Relaxed structures: MnCoNi2

Films of MnCoNi2 with (110) faces were cut to different thicknesses. Each has the bulk's composition, and bare surfaces. Indices refer to the conventional cell of the ordered crystal (Pmmm). On the tetragonal axes of the simpler crystal in which Mn and Co aren't told apart, (110) is of the type {101}. The in-plane lattice was held at the bulk's, and all atoms relaxed.

MnCoNi2 (Pmmm), spin-polarized, not the ground state, relaxed in LDA (Quantum ESPRESSO):
{"group": "Pmmm", "cell": {"a": 2.387, "b": 3.527, "c": 4.811}, "sites": [["Co", "1a", 0, 0, 0], ["Mn", "1c", 0, 0, 0.5], ["Ni", "2t", 0.5, 0.5, 0.2479]]}

The (110) surface of MnCoNi2 (Pmmm), 3.9 Å film, spin-polarized, not the ground state, relaxed in LDA (Quantum ESPRESSO):
8
Lattice="4.8114 0 0 0 4.258 0 0 0 14.9714" pbc="T T F"
Mn 2.406 3.004 6.408
Ni 1.193 0.863 6.52
Ni 3.619 0.863 6.52
Co 0 2.959 6.553
Co 0 1.537 8.418
Ni 1.193 3.632 8.451
Ni 3.619 3.632 8.451
Mn 2.406 1.491 8.564

The (110) surface of MnCoNi2 (Pmmm), 5.9 Å film, spin-polarized, not the ground state, relaxed in LDA (Quantum ESPRESSO):
12
Lattice="4.8114 0 0 0 4.258 0 0 0 16.9428" pbc="T T F"
Mn 2.406 3.05 6.326
Ni 1.181 0.904 6.504
Ni 3.631 0.904 6.504
Co 0 3.006 6.544
Co 0 1.578 8.471
Mn 2.406 1.578 8.471
Ni 1.205 3.707 8.471
Ni 3.607 3.707 8.471
Co 0 0.15 10.398
Ni 1.181 2.251 10.439
Ni 3.631 2.251 10.439
Mn 2.406 0.106 10.617

The (110) surface of MnCoNi2 (Pmmm), 7.9 Å film, spin-polarized, not the ground state, relaxed in LDA (Quantum ESPRESSO):
16
Lattice="4.8114 0 0 0 4.258 0 0 0 18.9142" pbc="T T F"
Mn 2.406 2.975 6.422
Ni 1.192 0.862 6.544
Ni 3.619 0.862 6.544
Co 0 2.951 6.521
Co 0 1.584 8.439
Ni 1.206 3.673 8.466
Ni 3.605 3.673 8.466
Mn 2.406 1.504 8.558
Mn 2.406 0.311 10.357
Ni 1.206 2.4 10.448
Ni 3.605 2.4 10.448
Co 0 0.232 10.475
Ni 1.192 0.953 12.37
Ni 3.619 0.953 12.37
Co 0 3.123 12.393
Mn 2.406 3.098 12.493
